Computed properties of Cd5ZnSe3Te3 (Cm)

The starting structure is that of CdTe (P6_3mc), with 1/6 of the Cd replaced by Zn and 1/2 of the Te replaced by Se in one ordered arrangement.

Method
r2SCAN: meta-GGA DFT (VASP), gave the structure
r2SCAN0: hybrid DFT (VASP), at the r2SCAN geometry
PBEsol: plane-wave DFT (VASP), relaxed for itself

Computing times, on virtual CPUs of a shared Intel Xeon server
Method | k-points | One run
r2SCAN (VASP) | 6×6×3 | not given
r2SCAN (GPAW) | 6×6×3 | 28 min on 8 CPUs
PBEsol (VASP) | 6×6×3 | not given
r2SCAN+rVV10 (VASP) | 6×6×3 | not given
r2SCAN0 (VASP) | 4×4×2 | not given
One run is the wall time to compute the 12-atom cell from scratch, at fixed geometry with those k-points, plus any analysis of its bands, orbitals and charges, which differs between methods.

Spin-orbit coupling is left out of the properties listed below, though the crystal holds Te.

Properties
Property | r2SCAN | r2SCAN0 | PBEsol
Band gap (eV) | 0.83 | 2.13 | 0.33
Formation energy (eV/atom) | −0.641 | n/a | −0.456
Volume per atom (Å³) | 30.88 | n/a | 30.09
Harmonic-mean electron mass (m_e) | 0.096 | n/a | 0.051
Harmonic-mean hole mass (m_e) | 0.25 | n/a | 0.14

In r2SCAN the gap is direct; the valence edge is mainly Te p; the conduction edge is mainly Cd s and Se s.

Stability
At 0 K, the machine-learned potential SevenNet-l3i5 finds no imaginary vibration in a supercell of 24 atoms.

Structure
The crystal is monoclinic (Cm). Its primitive cell in POSCAR format:
Cd5ZnSe3Te3
1.0
0 -4.4318 0
-8.2477 2.2159 -0.0086
2.8461 0 -10.1337
Zn Se Cd Te
1 3 5 3
Direct
0.7813 0.5626 0.569
0.5139 0.0278 0.1502
0.2382 0.4764 0.094
0.842 0.6839 0.8122
0.4338 0.8676 0.8916
0.0586 0.1173 0.6082
0.3889 0.7779 0.2691
0.1114 0.2228 0.211
0.7265 0.4531 0.9488
0.5669 0.1337 0.772
0.1913 0.3827 0.4894
0.8972 0.7943 0.4345